Relaxed structures from a DFT study of interstitial Cl in HfS2 (P-3m1)

They can include metastable forms and reference structures, such as a clean host or a free molecule. Learned potentials proposed many of the starting structures, and made any amorphous part.

A periodic cell (ClHf18S36, net moment 1 μB), relaxed in HSE06:
55
Lattice="10.8913 0 0 5.4457 9.4321 0 0 0 11.7602" pbc="T T T"
Hf 10.766 0.283 0.281
S 9.034 5.277 1.304
S 7.185 2.023 1.406
S 3.866 2.162 1.364
S 5.475 5.263 1.353
S 12.72 5.293 1.402
S 7.294 8.422 1.444
S 10.902 8.423 1.376
S 14.386 8.364 1.438
S 9.268 2.066 1.754
Cl 11.798 2.029 1.896
S 5.544 0.928 4.5
S 3.706 4.085 4.464
S 7.372 4.081 4.463
S 10.984 4.082 4.495
S 5.542 7.277 4.488
S 9.173 7.258 4.475
S 12.796 7.26 4.478
S 1.915 0.916 4.581
S 9.188 0.913 4.591
Hf 1.914 3.047 5.948
Hf 5.537 3.049 5.887
Hf 3.725 6.192 5.884
Hf 7.356 6.19 5.883
Hf 10.985 6.192 5.892
Hf 9.171 3.049 5.951
Hf 5.546 9.318 6.028
Hf 9.182 9.329 5.967
Hf 12.793 9.326 5.972
S 5.537 5.146 7.312
S 9.168 5.16 7.34
S 12.801 5.158 7.337
S 3.742 2.015 7.366
S 7.334 2.017 7.359
S 10.989 2.02 7.398
S 7.376 8.241 7.392
S 14.601 8.242 7.39
S 10.987 8.258 7.379
S 7.213 4.337 10.136
S 5.443 1.084 10.219
S 3.646 4.266 10.212
S 12.713 7.305 10.239
S 9.078 1.07 10.28
S 10.995 4.247 10.277
S 9.085 7.406 10.276
S 1.744 1.11 10.422
S 5.412 7.583 10.4
Hf 9.044 3.323 11.428
Hf 5.45 3.253 11.56
Hf 12.666 9.385 11.574
Hf 3.616 0.046 11.719
Hf 1.947 3.232 11.724
Hf 10.885 6.334 11.745
Hf 3.683 6.381 11.732
Hf 7.225 6.446 11.702

A periodic cell (ClHf18S36, charge -1), relaxed in HSE06:
55
Lattice="10.8913 0 0 5.4457 9.4321 0 0 0 11.7602" pbc="T T T"
Hf 10.895 0.008 0.407
S 3.629 2.103 1.311
S 7.269 2.104 1.313
S 10.897 2.399 1.339
S 9.075 5.244 1.293
S 12.704 5.248 1.296
S 5.451 5.251 1.316
S 7.517 8.25 1.34
S 14.267 8.245 1.343
S 10.894 8.384 1.295
Cl 10.889 0.007 2.937
S 2.075 1.189 4.53
S 8.821 1.186 4.537
S 5.445 7.039 4.532
S 5.448 1.05 4.581
S 3.637 4.188 4.577
S 7.269 4.192 4.581
S 10.889 4.186 4.558
S 9.072 7.331 4.56
S 12.713 7.335 4.56
Hf 5.446 9.428 5.466
Hf 10.892 6.282 5.927
Hf 5.447 3.143 6.001
Hf 9.067 3.148 6.036
Hf 1.824 3.152 6.026
Hf 3.627 6.284 6.034
Hf 7.264 6.276 6.035
Hf 9.089 9.423 6.033
Hf 12.699 9.425 6.036
S 10.896 1.934 7.239
S 7.123 8.462 7.244
S 14.662 8.461 7.255
S 9.101 5.249 7.431
S 12.688 5.246 7.426
S 10.893 8.355 7.43
S 3.645 2.103 7.464
S 7.25 2.099 7.467
S 5.447 5.225 7.465
S 5.448 1.08 10.206
S 3.655 4.191 10.205
S 7.24 4.188 10.201
S 10.893 4.213 10.167
S 9.091 7.335 10.168
S 12.696 7.334 10.168
S 1.68 0.974 10.38
S 9.217 0.974 10.39
S 5.446 7.501 10.396
Hf 3.643 0.009 11.601
Hf 7.252 0.011 11.602
Hf 1.823 3.155 11.597
Hf 9.076 3.161 11.597
Hf 7.274 6.286 11.6
Hf 10.896 6.293 11.633
Hf 14.516 6.283 11.606
Hf 5.45 3.156 11.705

A periodic cell (ClHf18S36, charge +1), relaxed in DD-RSH-CAM:
55
Lattice="10.8913 0 0 5.4457 9.4321 0 0 0 11.7602" pbc="T T T"
Hf 7.226 0.1 0.013
Hf 9.039 3.243 0.002
Hf 7.225 6.391 0.001
Hf 3.589 0.099 0.07
Hf 10.837 0.096 0.089
Hf 5.407 3.247 0.058
Hf 12.651 3.251 0.147
Hf 14.477 6.4 0.068
S 9.041 5.34 1.432
S 3.615 2.189 1.514
S 7.235 2.189 1.458
S 10.806 2.205 1.512
S 5.426 5.351 1.47
S 12.642 5.38 1.505
S 7.224 8.459 1.485
S 10.867 8.475 1.462
S 14.457 8.492 1.5
S 7.417 4.225 4.291
S 5.523 7.336 4.331
S 9.245 7.293 4.286
S 5.537 1.065 4.379
S 9.159 1.058 4.373
S 1.952 1.163 4.449
S 12.761 7.39 4.377
S 3.682 4.174 4.457
S 11.143 4.165 4.523
Hf 5.659 3.168 5.611
Hf 7.466 6.353 5.638
Hf 14.529 6.366 5.694
Hf 9.193 9.339 5.689
Hf 0.09 0.012 5.76
Hf 9.258 3.16 5.79
Hf 7.381 0.043 5.906
Hf 11.035 6.237 5.902
Hf 2.036 3.067 6.171
S 7.365 2.171 7.212
S 9.123 5.271 7.22
Cl 5.623 5.366 7.197
S 7.299 8.277 7.18
S 10.974 8.42 7.236
S 14.638 8.374 7.236
S 10.874 2.044 7.314
S 12.852 5.373 7.339
S 4.162 2.971 7.647
S 3.066 1.243 7.696
S 7.209 4.284 10.341
S 12.683 7.436 10.346
S 9.037 7.461 10.343
S 9.052 1.133 10.354
S 5.394 1.151 10.371
S 3.559 4.3 10.442
S 10.885 4.276 10.368
S 5.388 7.453 10.373
S 1.747 1.17 10.467
Hf 10.857 6.394 11.757

A periodic cell (ClHf18S36, net moment 1 μB), relaxed in DD-RSH-CAM:
55
Lattice="10.8913 0 0 5.4457 9.4321 0 0 0 11.7602" pbc="T T T"
Hf 10.765 0.261 0.288
S 9.031 5.27 1.3
S 7.186 2.022 1.407
S 3.861 2.163 1.366
S 5.472 5.259 1.354
S 12.717 5.291 1.394
S 7.298 8.421 1.446
S 10.901 8.426 1.368
S 14.38 8.36 1.445
S 9.27 2.06 1.746
Cl 11.786 2.026 1.884
S 5.548 0.928 4.502
S 3.711 4.085 4.472
S 7.375 4.082 4.468
S 10.985 4.079 4.5
S 5.543 7.277 4.495
S 9.175 7.257 4.48
S 12.799 7.261 4.481
S 1.912 0.919 4.579
S 9.188 0.915 4.589
Hf 1.916 3.048 5.949
Hf 5.544 3.048 5.888
Hf 3.725 6.193 5.888
Hf 7.357 6.188 5.884
Hf 10.989 6.193 5.893
Hf 9.17 3.048 5.954
Hf 5.544 9.32 6.03
Hf 9.183 9.331 5.965
Hf 12.796 9.326 5.974
S 5.538 5.143 7.313
S 9.172 5.16 7.34
S 12.803 5.159 7.34
S 3.748 2.016 7.363
S 7.337 2.014 7.364
S 10.99 2.022 7.397
S 7.379 8.241 7.387
S 14.601 8.242 7.391
S 10.988 8.259 7.38
S 7.203 4.346 10.127
S 5.443 1.086 10.215
S 3.65 4.269 10.208
S 12.712 7.308 10.236
S 9.088 1.063 10.286
S 10.993 4.243 10.278
S 9.078 7.412 10.277
S 1.734 1.112 10.428
S 5.409 7.587 10.396
Hf 9.029 3.326 11.418
Hf 5.455 3.251 11.567
Hf 12.662 9.389 11.571
Hf 3.616 0.051 11.715
Hf 1.962 3.236 11.721
Hf 10.882 6.335 11.74
Hf 7.219 6.447 11.705
Hf 14.574 6.384 11.734

A periodic cell (ClHf18S36, charge -1), relaxed in DD-RSH-CAM:
55
Lattice="10.8913 0 0 5.4457 9.4321 0 0 0 11.7602" pbc="T T T"
Hf 0.004 0.008 0.41
S 3.627 2.102 1.314
S 7.27 2.103 1.315
S 10.897 2.4 1.343
S 9.075 5.244 1.295
S 12.704 5.247 1.299
S 5.451 5.253 1.318
S 7.518 8.25 1.344
S 14.266 8.244 1.347
S 10.894 8.385 1.298
Cl 10.889 0.007 2.937
S 2.076 1.19 4.525
S 8.82 1.186 4.532
S 5.445 7.038 4.527
S 5.448 1.05 4.577
S 3.638 4.188 4.574
S 7.268 4.192 4.579
S 10.889 4.183 4.556
S 9.071 7.333 4.558
S 12.714 7.336 4.558
Hf 5.446 9.428 5.463
Hf 10.893 6.281 5.927
Hf 5.446 3.141 6
Hf 9.066 3.147 6.038
Hf 1.826 3.151 6.027
Hf 3.627 6.284 6.035
Hf 7.264 6.275 6.037
Hf 9.089 9.425 6.034
Hf 12.698 9.426 6.038
S 10.896 1.932 7.242
S 7.122 8.464 7.247
S 14.664 8.463 7.258
S 9.102 5.25 7.435
S 12.687 5.246 7.43
S 10.893 8.354 7.434
S 3.646 2.103 7.47
S 7.248 2.1 7.472
S 5.447 5.223 7.469
S 5.448 1.08 10.202
S 3.655 4.191 10.201
S 7.239 4.187 10.197
S 10.893 4.215 10.163
S 9.092 7.335 10.164
S 12.695 7.333 10.163
S 1.678 0.973 10.377
S 9.219 0.972 10.387
S 5.446 7.504 10.393
Hf 3.643 0.008 11.599
Hf 7.253 0.009 11.601
Hf 1.823 3.154 11.595
Hf 9.077 3.161 11.595
Hf 7.274 6.287 11.598
Hf 10.896 6.294 11.634
Hf 14.515 6.284 11.605
Hf 5.45 3.155 11.706
